Relaxed structures: Sb4Se3

Hydrostatic pressure was applied to Sb4Se3. The atoms and the lattice relaxed at each pressure.

Sb4Se3 (Pnma), at 0.5 GPa, relaxed in r2SCAN+D3(BJ):
{"group": "Pnma", "cell": {"a": 9.537, "b": 8.537, "c": 10.837}, "sites": [["Sb", "4c", 0.0551, 0.25, 0.9302], ["Sb", "4c", 0.1474, 0.25, 0.4333], ["Sb", "8d", 0.1257, 0.5797, 0.2351], ["Se", "4c", 0.0903, 0.75, 0.8715], ["Se", "8d", 0.1623, 0.0247, 0.5923]]}

Sb4Se3 (Pnma), at 0.5 GPa, relaxed in rVV10:
{"group": "Pnma", "cell": {"a": 9.304, "b": 8.683, "c": 11.019}, "sites": [["Sb", "4c", 0.0817, 0.25, 0.9295], ["Sb", "4c", 0.1495, 0.25, 0.4299], ["Sb", "8d", 0.1077, 0.5773, 0.2375], ["Se", "4c", 0.074, 0.75, 0.8702], ["Se", "8d", 0.1686, 0.0215, 0.5894]]}

Sb4Se3 (Pnma), at 1 GPa, relaxed in r2SCAN+D3(BJ):
{"group": "Pnma", "cell": {"a": 9.428, "b": 8.432, "c": 10.758}, "sites": [["Sb", "4c", 0.0602, 0.25, 0.9295], ["Sb", "4c", 0.1466, 0.25, 0.432], ["Sb", "8d", 0.1226, 0.5775, 0.237], ["Se", "4c", 0.0874, 0.75, 0.8708], ["Se", "8d", 0.1629, 0.0215, 0.5925]]}

Sb4Se3 (Pnma), at 1 GPa, relaxed in rVV10:
{"group": "Pnma", "cell": {"a": 9.221, "b": 8.585, "c": 10.97}, "sites": [["Sb", "4c", 0.0856, 0.25, 0.9289], ["Sb", "4c", 0.1479, 0.25, 0.4289], ["Sb", "8d", 0.1057, 0.5753, 0.2389], ["Se", "4c", 0.0725, 0.75, 0.87], ["Se", "8d", 0.1691, 0.0184, 0.589]]}

Sb4Se3 (Pnma), at 1.5 GPa, relaxed in r2SCAN+D3(BJ):
{"group": "Pnma", "cell": {"a": 9.338, "b": 8.345, "c": 10.687}, "sites": [["Sb", "4c", 0.0649, 0.25, 0.9288], ["Sb", "4c", 0.1459, 0.25, 0.4313], ["Sb", "8d", 0.1196, 0.5756, 0.2388], ["Se", "4c", 0.0849, 0.75, 0.8706], ["Se", "8d", 0.1635, 0.0185, 0.5928]]}

Sb4Se3 (Pnma), at 1.5 GPa, relaxed in rVV10:
{"group": "Pnma", "cell": {"a": 9.143, "b": 8.502, "c": 10.932}, "sites": [["Sb", "4c", 0.0897, 0.25, 0.9282], ["Sb", "4c", 0.1466, 0.25, 0.4277], ["Sb", "8d", 0.1038, 0.5736, 0.2399], ["Se", "4c", 0.071, 0.75, 0.8701], ["Se", "8d", 0.1695, 0.0156, 0.5885]]}

Sb4Se3 (Pnma), at 2 GPa, relaxed in r2SCAN+D3(BJ):
{"group": "Pnma", "cell": {"a": 9.247, "b": 8.271, "c": 10.638}, "sites": [["Sb", "4c", 0.0693, 0.25, 0.9282], ["Sb", "4c", 0.1449, 0.25, 0.4303], ["Sb", "8d", 0.1165, 0.5741, 0.2404], ["Se", "4c", 0.0829, 0.75, 0.8704], ["Se", "8d", 0.1647, 0.0164, 0.5926]]}

Sb4Se3 (Pnma), at 2 GPa, relaxed in rVV10:
{"group": "Pnma", "cell": {"a": 9.076, "b": 8.434, "c": 10.894}, "sites": [["Sb", "4c", 0.0933, 0.25, 0.9276], ["Sb", "4c", 0.1452, 0.25, 0.4267], ["Sb", "8d", 0.1019, 0.572, 0.2409], ["Se", "4c", 0.0698, 0.75, 0.8702], ["Se", "8d", 0.1701, 0.0132, 0.5882]]}
